Relaxed structures: LiAlO2

Biaxial strain was applied to LiAlO2 in the (0001) plane. Positive strain is tensile. Indices refer to the conventional cell of the ordered crystal (R-3m). On the cubic axes of the simpler crystal in which Li and Al aren't told apart, (0001) is of the type {111}. The atoms and the rest of the lattice relaxed, so that the only stress is the imposed one.

LiAlO2 (R-3m), -1% biaxial strain in the (0001) plane, relaxed in PBE (VASP):
{"group": "R-3m", "cell": {"a": 2.797, "c": 14.368}, "sites": [["Al", "3b", 0, 0, 0.5], ["Li", "3a", 0, 0, 0], ["O", "6c", 0, 0, 0.2387]]}

LiAlO2 (R-3m), +1% biaxial strain in the (0001) plane, relaxed in PBE (VASP):
{"group": "R-3m", "cell": {"a": 2.853, "c": 14.305}, "sites": [["Al", "3b", 0, 0, 0.5], ["Li", "3a", 0, 0, 0], ["O", "6c", 0, 0, 0.2382]]}

LiAlO2 (R-3m), +2% biaxial strain in the (0001) plane, relaxed in PBE (VASP):
{"group": "R-3m", "cell": {"a": 2.882, "c": 14.273}, "sites": [["Al", "3b", 0, 0, 0.5], ["Li", "3a", 0, 0, 0], ["O", "6c", 0, 0, 0.238]]}

LiAlO2 (R-3m), +2% biaxial strain in the (0001) plane, other dimensions held, relaxed in PBE (VASP):
{"group": "R-3m", "cell": {"a": 2.882, "c": 14.336}, "sites": [["Al", "3b", 0, 0, 0.5], ["Li", "3a", 0, 0, 0], ["O", "6c", 0, 0, 0.2378]]}
